Relaxed structures: PVO4

Biaxial strain was applied to PVO4 in the (001) plane. Positive strain is tensile. The atoms and the rest of the lattice relaxed, so that the only stress is the imposed one.

PVO4 (Cmcm), -0.75% biaxial strain in the (001) plane, spin-polarized, relaxed in r2SCAN (VASP):
{"group": "Cmcm", "cell": {"a": 5.186, "b": 7.731, "c": 6.384}, "sites": [["O", "8f", 0, 0.2547, 0.0505], ["O", "8g", 0.2458, 0.0327, 0.25], ["P", "4c", 0, 0.1484, 0.25], ["V", "4b", 0, 0.5, 0]]}

PVO4 (Cmcm), -0.75% biaxial strain in the (001) plane, spin-polarized, relaxed in PBEsol (VASP):
{"group": "Cmcm", "cell": {"a": 5.168, "b": 7.754, "c": 6.325}, "sites": [["O", "8f", 0, 0.2555, 0.5473], ["O", "8g", 0.2483, 0.0322, 0.75], ["P", "4c", 0, 0.1493, 0.75], ["V", "4b", 0, 0.5, 0]]}

PVO4 (Cmcm), -1.5% biaxial strain in the (001) plane, spin-polarized, relaxed in r2SCAN (VASP):
{"group": "Cmcm", "cell": {"a": 5.146, "b": 7.673, "c": 6.427}, "sites": [["O", "8f", 0, 0.2534, 0.0512], ["O", "8g", 0.2473, 0.0312, 0.25], ["P", "4c", 0, 0.1474, 0.25], ["V", "4b", 0, 0.5, 0]]}

PVO4 (Cmcm), -1.5% biaxial strain in the (001) plane, spin-polarized, relaxed in PBEsol (VASP):
{"group": "Cmcm", "cell": {"a": 5.129, "b": 7.695, "c": 6.37}, "sites": [["O", "8f", 0, 0.254, 0.0479], ["O", "8g", 0.2499, 0.0307, 0.25], ["P", "4c", 0, 0.1483, 0.25], ["V", "4b", 0, 0.5, 0]]}

PVO4 (Cmcm), -2.25% biaxial strain in the (001) plane, spin-polarized, relaxed in r2SCAN (VASP):
{"group": "Cmcm", "cell": {"a": 5.107, "b": 7.615, "c": 6.47}, "sites": [["O", "8f", 0, 0.252, 0.0518], ["O", "8g", 0.2487, 0.0295, 0.25], ["P", "4c", 0, 0.1463, 0.25], ["V", "4b", 0, 0.5, 0]]}

PVO4 (Cmcm), -2.25% biaxial strain in the (001) plane, spin-polarized, relaxed in PBEsol (VASP):
{"group": "Cmcm", "cell": {"a": 5.09, "b": 7.637, "c": 6.415}, "sites": [["O", "8f", 0, 0.2525, 0.0486], ["O", "8g", 0.2485, 0.471, 0.75], ["P", "4c", 0, 0.1472, 0.25], ["V", "4b", 0, 0.5, 0]]}

PVO4 (Cmcm), -2.25% biaxial strain in the (001) plane, other dimensions held, spin-polarized, relaxed in r2SCAN (VASP):
{"group": "Cmcm", "cell": {"a": 5.107, "b": 7.615, "c": 6.341}, "sites": [["O", "8f", 0, 0.2513, 0.0482], ["O", "8g", 0.2472, 0.0279, 0.25], ["P", "4c", 0, 0.1457, 0.25], ["V", "4b", 0, 0.5, 0]]}

PVO4 (Cmcm), -2.25% biaxial strain in the (001) plane, other dimensions held, spin-polarized, relaxed in PBEsol (VASP):
{"group": "Cmcm", "cell": {"a": 5.09, "b": 7.637, "c": 6.277}, "sites": [["O", "8f", 0, 0.2516, 0.0445], ["O", "8g", 0.2498, 0.0273, 0.25], ["P", "4c", 0, 0.1467, 0.25], ["V", "4b", 0, 0.5, 0]]}
